Relaxed structures: MoIr3

In MoIr3, one Mo atom in 6 was replaced by Sr, La or Lu. All runs used one cell of 24 atoms, in which the atoms and the lattice relaxed.

MoIr3 (P63/mmc), relaxed in rMS-RPBEl (VASP):
{"group": "P6_3/mmc", "cell": {"a": 5.481, "c": 4.373}, "sites": [["Ir", "6h", 0.166, 0.332, 0.75], ["Mo", "2c", "1/3", "2/3", 0.25]]}

Sr substituting for Mo in MoIr3 (P63/mmc), 1 in 6, relaxed in r2SCAN (our DFT code):
{"group": "R32", "cell": {"a": 9.603, "c": 13.34}, "sites": [["Ir", "9d", 0, 0.8343, 0], ["Ir", "9e", 0, 0.501, 0.5], ["Ir", "18f", 0.0007, 0.8264, 0.6718], ["Ir", "18f", 0.0102, 0.5039, 0.8318], ["Mo", "6c", 0, 0, 0.169], ["Mo", "9d", 0, 0.3364, 0], ["Sr", "3b", 0, 0, 0.5]]}

Sr substituting for Mo in MoIr3 (P63/mmc), 1 in 6, relaxed in PBEsol (our DFT code):
{"group": "R32", "cell": {"a": 9.555, "c": 13.278}, "sites": [["Ir", "9d", 0, 0.8341, 0], ["Ir", "9e", 0, 0.5008, 0.5], ["Ir", "18f", 0.0006, 0.8272, 0.6715], ["Ir", "18f", 0.0093, 0.5037, 0.8319], ["Mo", "6c", 0, 0, 0.1687], ["Mo", "9d", 0, 0.3362, 0], ["Sr", "3b", 0, 0, 0.5]]}

Sr substituting for Mo in MoIr3 (P63/mmc), 1 in 6, relaxed in rMS-RPBEl (VASP):
{"group": "R32", "cell": {"a": 9.565, "c": 13.293}, "sites": [["Ir", "9d", 0, 0.8339, 0], ["Ir", "9e", 0, 0.501, 0.5], ["Ir", "18f", 0.0008, 0.8263, 0.6718], ["Ir", "18f", 0.01, 0.5043, 0.8318], ["Mo", "6c", 0, 0, 0.1687], ["Mo", "9d", 0, 0.3364, 0], ["Sr", "3b", 0, 0, 0.5]]}

Sr substituting for Mo in MoIr3 (P63/mmc), 1 in 6, relaxed in HSE06 (our DFT code):
{"group": "R32", "cell": {"a": 9.551, "c": 13.254}, "sites": [["Ir", "9d", 0, 0.501, 0], ["Ir", "9e", 0, 0.8343, 0.5], ["Ir", "18f", 0.0006, 0.8262, 0.1716], ["Ir", "18f", 0.01, 0.5036, 0.3319], ["Mo", "6c", 0, 0, 0.331], ["Mo", "9e", 0, 0.3367, 0.5], ["Sr", "3a", 0, 0, 0]]}

La substituting for Mo in MoIr3 (P63/mmc), 1 in 6, relaxed in r2SCAN (our DFT code):
{"group": "R32", "cell": {"a": 9.628, "c": 13.365}, "sites": [["Ir", "9d", 0, 0.5013, 0], ["Ir", "9e", 0, 0.8348, 0.5], ["Ir", "18f", 0.0012, 0.8263, 0.1717], ["Ir", "18f", 0.0115, 0.504, 0.3318], ["La", "3a", 0, 0, 0], ["Mo", "6c", 0, 0, 0.332], ["Mo", "9e", 0, 0.3362, 0.5]]}

La substituting for Mo in MoIr3 (P63/mmc), 1 in 6, relaxed in PBEsol (our DFT code):
{"group": "R32", "cell": {"a": 9.579, "c": 13.303}, "sites": [["Ir", "9d", 0, 0.501, 0], ["Ir", "9e", 0, 0.8345, 0.5], ["Ir", "18f", 0.0011, 0.8271, 0.1714], ["Ir", "18f", 0.0105, 0.5039, 0.3319], ["La", "3a", 0, 0, 0], ["Mo", "6c", 0, 0, 0.3323], ["Mo", "9e", 0, 0.336, 0.5]]}

La substituting for Mo in MoIr3 (P63/mmc), 1 in 6, relaxed in rMS-RPBEl (VASP):
{"group": "R32", "cell": {"a": 9.582, "c": 13.31}, "sites": [["Ir", "9d", 0, 0.5012, 0], ["Ir", "9e", 0, 0.8344, 0.5], ["Ir", "18f", 0.0012, 0.8266, 0.1715], ["Ir", "18f", 0.0106, 0.5042, 0.3319], ["La", "3a", 0, 0, 0], ["Mo", "6c", 0, 0, 0.3322], ["Mo", "9e", 0, 0.3361, 0.5]]}

La substituting for Mo in MoIr3 (P63/mmc), 1 in 6, relaxed in HSE06 (our DFT code):
{"group": "R32", "cell": {"a": 9.576, "c": 13.288}, "sites": [["Ir", "9d", 0, 0.8345, 0], ["Ir", "9e", 0, 0.5013, 0.5], ["Ir", "18f", 0.0011, 0.8261, 0.6718], ["Ir", "18f", 0.0113, 0.5037, 0.8318], ["La", "3b", 0, 0, 0.5], ["Mo", "6c", 0, 0, 0.168], ["Mo", "9d", 0, 0.3366, 0]]}

Lu substituting for Mo in MoIr3 (P63/mmc), 1 in 6, relaxed in r2SCAN (our DFT code):
{"group": "R32", "cell": {"a": 9.572, "c": 13.258}, "sites": [["Ir", "9d", 0, 0.5004, 0], ["Ir", "9e", 0, 0.8337, 0.5], ["Ir", "18f", 0.0003, 0.8286, 0.1698], ["Ir", "18f", 0.0059, 0.502, 0.3324], ["Lu", "3a", 0, 0, 0], ["Mo", "6c", 0, 0, 0.3314], ["Mo", "9e", 0, 0.3353, 0.5]]}

Lu substituting for Mo in MoIr3 (P63/mmc), 1 in 6, relaxed in PBEsol (our DFT code):
{"group": "R32", "cell": {"a": 9.529, "c": 13.205}, "sites": [["Ir", "9d", 0, 0.8337, 0], ["Ir", "9e", 0, 0.5003, 0.5], ["Ir", "18f", 0.0003, 0.829, 0.6697], ["Ir", "18f", 0.0055, 0.502, 0.8325], ["Lu", "3b", 0, 0, 0.5], ["Mo", "6c", 0, 0, 0.1685], ["Mo", "9d", 0, 0.3351, 0]]}

Lu substituting for Mo in MoIr3 (P63/mmc), 1 in 6, relaxed in rMS-RPBEl (VASP):
{"group": "R32", "cell": {"a": 9.533, "c": 13.217}, "sites": [["Ir", "9d", 0, 0.5006, 0], ["Ir", "9e", 0, 0.8335, 0.5], ["Ir", "18f", 0.0003, 0.8284, 0.1698], ["Ir", "18f", 0.0059, 0.5025, 0.3324], ["Lu", "3a", 0, 0, 0], ["Mo", "6c", 0, 0, 0.3315], ["Mo", "9e", 0, 0.3353, 0.5]]}

Lu substituting for Mo in MoIr3 (P63/mmc), 1 in 6, relaxed in HSE06 (our DFT code):
{"group": "R32", "cell": {"a": 9.526, "c": 13.186}, "sites": [["Ir", "9d", 0, 0.5005, 0], ["Ir", "9e", 0, 0.8337, 0.5], ["Ir", "18f", 0.0002, 0.8282, 0.17], ["Ir", "18f", 0.0064, 0.502, 0.3324], ["Lu", "3a", 0, 0, 0], ["Mo", "6c", 0, 0, 0.3313], ["Mo", "9e", 0, 0.3356, 0.5]]}
